Trigonal GdGaO3 from first principles

This crystal was built from LaGaO3 (R3c) by relaxing it anew from a structure of space group R3c, then replacing La by Gd.

The geometry is from PBE (VASP, 520 eV cutoff) under symmetry constraints. Single-point runs followed with the hybrid HSE06 (VASP). Values from the machine-learned potential SevenNet-0 follow a separate relaxation.

Computing times, on virtual CPUs of a shared server
Method | k-points | One run
PBE (VASP) | 5×5×5 | 4.9 min on 4 CPUs
HSE06 (VASP) | 3×3×3 | 22 min on 16 CPUs
SevenNet-0 | n/a | under 1 s on 1 CPU
One run is the wall time to compute the 10-atom cell from scratch, at fixed geometry with those k-points, plus any analysis of its bands, orbitals and charges, which differs between methods.

PBE: Without U the 4f levels lie too near the Fermi level. HSE06: An open 4f shell can settle in one of several states. The spins were started parallel, and another order may lie lower.

Property | PBE | HSE06 | SevenNet-0
Band gap (eV) | 3.02 | 5.26 | n/a
Formation energy (eV/atom) | −2.619 | n/a | −2.662
Spin moment per atom (μB) | 1.40 | 1.40 | n/a
Volume per atom (Å³) | 11.58 | n/a | 11.56

In PBE the valence edge is mainly O p; the conduction edge is mainly Gd f.

At 0 K, SevenNet-0 finds it unstable, with imaginary vibration at the zone centre (down to 94i cm⁻¹).

data_GdGaO3
_symmetry_space_group_name_H-M 'R-3c'
_symmetry_Int_Tables_number 167
_cell_length_a 5.526
_cell_length_b 5.526
_cell_length_c 13.135
_cell_angle_alpha 90
_cell_angle_beta 90
_cell_angle_gamma 120
loop_
_atom_site_label
_atom_site_fract_x
_atom_site_fract_y
_atom_site_fract_z
O1 0 0.5896 0.25
Ga1 0 0 0
Gd1 0 0 0.25

Gd has 3 O at 2.27 Å; Ga has 6 O at 2.00 Å.